Relaxed structures: SrCa2F6

Biaxial strain was applied to SrCa2F6 in the (001) plane. Positive strain is tensile. The atoms and the rest of the lattice relaxed, so that the only stress is the imposed one.

SrCa2F6 (I4/mmm), relaxed in PBE (our DFT code):
{"group": "I4/mmm", "cell": {"a": 3.973, "c": 16.949}, "sites": [["Ca", "4e", 0, 0, 0.3303], ["F", "4d", 0, 0.5, 0.25], ["F", "8g", 0, 0.5, 0.0888], ["Sr", "2a", 0, 0, 0]]}

SrCa2F6 (I4/mmm), relaxed in r2SCAN+D3(BJ) (our DFT code):
{"group": "I4/mmm", "cell": {"a": 3.908, "c": 16.695}, "sites": [["Ca", "4e", 0, 0, 0.3301], ["F", "4d", 0, 0.5, 0.25], ["F", "8g", 0, 0.5, 0.0893], ["Sr", "2a", 0, 0, 0]]}

SrCa2F6 (I4/mmm), relaxed in LDA (SIESTA):
{"group": "I4/mmm", "cell": {"a": 3.835, "c": 16.38}, "sites": [["Ca", "4e", 0, 0, 0.3301], ["F", "4d", 0, 0.5, 0.25], ["F", "8g", 0, 0.5, 0.0895], ["Sr", "2a", 0, 0, 0]]}

SrCa2F6 (I4/mmm), -2% biaxial strain in the (001) plane, relaxed in PBE (our DFT code):
{"group": "I4/mmm", "cell": {"a": 3.894, "c": 17.148}, "sites": [["Ca", "4e", 0, 0, 0.3302], ["F", "4d", 0, 0.5, 0.25], ["F", "8g", 0, 0.5, 0.0891], ["Sr", "2a", 0, 0, 0]]}

SrCa2F6 (I4/mmm), -2% biaxial strain in the (001) plane, relaxed in r2SCAN+D3(BJ) (our DFT code):
{"group": "I4/mmm", "cell": {"a": 3.83, "c": 16.914}, "sites": [["Ca", "4e", 0, 0, 0.33], ["F", "4d", 0, 0.5, 0.25], ["F", "8g", 0, 0.5, 0.0896], ["Sr", "2a", 0, 0, 0]]}

SrCa2F6 (I4/mmm), -2% biaxial strain in the (001) plane, relaxed in LDA (SIESTA):
{"group": "I4/mmm", "cell": {"a": 3.759, "c": 16.627}, "sites": [["Ca", "4e", 0, 0, 0.33], ["F", "4d", 0, 0.5, 0.25], ["F", "8g", 0, 0.5, 0.0897], ["Sr", "2a", 0, 0, 0]]}

SrCa2F6 (I4/mmm), -1% biaxial strain in the (001) plane, relaxed in PBE (our DFT code):
{"group": "I4/mmm", "cell": {"a": 3.934, "c": 17.046}, "sites": [["Ca", "4e", 0, 0, 0.3303], ["F", "4d", 0, 0.5, 0.25], ["F", "8g", 0, 0.5, 0.089], ["Sr", "2a", 0, 0, 0]]}

SrCa2F6 (I4/mmm), -1% biaxial strain in the (001) plane, relaxed in r2SCAN+D3(BJ) (our DFT code):
{"group": "I4/mmm", "cell": {"a": 3.869, "c": 16.803}, "sites": [["Ca", "4e", 0, 0, 0.3301], ["F", "4d", 0, 0.5, 0.25], ["F", "8g", 0, 0.5, 0.0895], ["Sr", "2a", 0, 0, 0]]}

SrCa2F6 (I4/mmm), -1% biaxial strain in the (001) plane, relaxed in LDA (SIESTA):
{"group": "I4/mmm", "cell": {"a": 3.797, "c": 16.503}, "sites": [["Ca", "4e", 0, 0, 0.33], ["F", "4d", 0, 0.5, 0.25], ["F", "8g", 0, 0.5, 0.0896], ["Sr", "2a", 0, 0, 0]]}

SrCa2F6 (I4/mmm), +1% biaxial strain in the (001) plane, relaxed in PBE (our DFT code):
{"group": "I4/mmm", "cell": {"a": 4.013, "c": 16.857}, "sites": [["Ca", "4e", 0, 0, 0.3304], ["F", "4d", 0, 0.5, 0.25], ["F", "8g", 0, 0.5, 0.0887], ["Sr", "2a", 0, 0, 0]]}

SrCa2F6 (I4/mmm), +1% biaxial strain in the (001) plane, relaxed in r2SCAN+D3(BJ) (our DFT code):
{"group": "I4/mmm", "cell": {"a": 3.947, "c": 16.593}, "sites": [["Ca", "4e", 0, 0, 0.3302], ["F", "4d", 0, 0.5, 0.25], ["F", "8g", 0, 0.5, 0.0891], ["Sr", "2a", 0, 0, 0]]}

SrCa2F6 (I4/mmm), +1% biaxial strain in the (001) plane, relaxed in LDA (SIESTA):
{"group": "I4/mmm", "cell": {"a": 3.874, "c": 16.263}, "sites": [["Ca", "4e", 0, 0, 0.3301], ["F", "4d", 0, 0.5, 0.25], ["F", "8g", 0, 0.5, 0.0893], ["Sr", "2a", 0, 0, 0]]}

SrCa2F6 (I4/mmm), +2% biaxial strain in the (001) plane, relaxed in PBE (our DFT code):
{"group": "I4/mmm", "cell": {"a": 4.053, "c": 16.77}, "sites": [["Ca", "4e", 0, 0, 0.3305], ["F", "4d", 0, 0.5, 0.25], ["F", "8g", 0, 0.5, 0.0885], ["Sr", "2a", 0, 0, 0]]}

SrCa2F6 (I4/mmm), +2% biaxial strain in the (001) plane, relaxed in r2SCAN+D3(BJ) (our DFT code):
{"group": "I4/mmm", "cell": {"a": 3.987, "c": 16.496}, "sites": [["Ca", "4e", 0, 0, 0.3302], ["F", "4d", 0, 0.5, 0.25], ["F", "8g", 0, 0.5, 0.0889], ["Sr", "2a", 0, 0, 0]]}

SrCa2F6 (I4/mmm), +2% biaxial strain in the (001) plane, relaxed in LDA (SIESTA):
{"group": "I4/mmm", "cell": {"a": 3.912, "c": 16.148}, "sites": [["Ca", "4e", 0, 0, 0.3302], ["F", "4d", 0, 0.5, 0.25], ["F", "8g", 0, 0.5, 0.0891], ["Sr", "2a", 0, 0, 0]]}

SrCa2F6 (I4/mmm), +2% biaxial strain in the (001) plane, other dimensions held, relaxed in PBE (our DFT code):
{"group": "I4/mmm", "cell": {"a": 4.053, "c": 16.949}, "sites": [["Ca", "4e", 0, 0, 0.3305], ["F", "4d", 0, 0.5, 0.25], ["F", "8g", 0, 0.5, 0.0885], ["Sr", "2a", 0, 0, 0]]}

SrCa2F6 (I4/mmm), +2% biaxial strain in the (001) plane, other dimensions held, relaxed in r2SCAN+D3(BJ) (our DFT code):
{"group": "I4/mmm", "cell": {"a": 3.987, "c": 16.695}, "sites": [["Ca", "4e", 0, 0, 0.3302], ["F", "4d", 0, 0.5, 0.25], ["F", "8g", 0, 0.5, 0.089], ["Sr", "2a", 0, 0, 0]]}

SrCa2F6 (I4/mmm), +2% biaxial strain in the (001) plane, other dimensions held, relaxed in LDA (SIESTA):
{"group": "I4/mmm", "cell": {"a": 3.912, "c": 16.382}, "sites": [["Ca", "4e", 0, 0, 0.3302], ["F", "4d", 0, 0.5, 0.25], ["F", "8g", 0, 0.5, 0.0891], ["Sr", "2a", 0, 0, 0]]}
